Relaxed structures: Pd2NiSn

In Pd2NiSn, a fraction x of the Ni atoms was replaced by Ag. Every composition used one cell of 12 atoms with 3 of these sites, and the atoms and the lattice relaxed.

Pd2AgSn (C2/m), relaxed in PBEsol (VASP):
{"group": "C2/m", "cell": {"a": 5.873, "b": 5.881, "c": 3.786, "beta": 90.22}, "sites": [["Ag", "2b", 0, 0.5, 0], ["Pd", "4f", 0.25, 0.25, 0.5], ["Sn", "2a", 0, 0, 0]]}
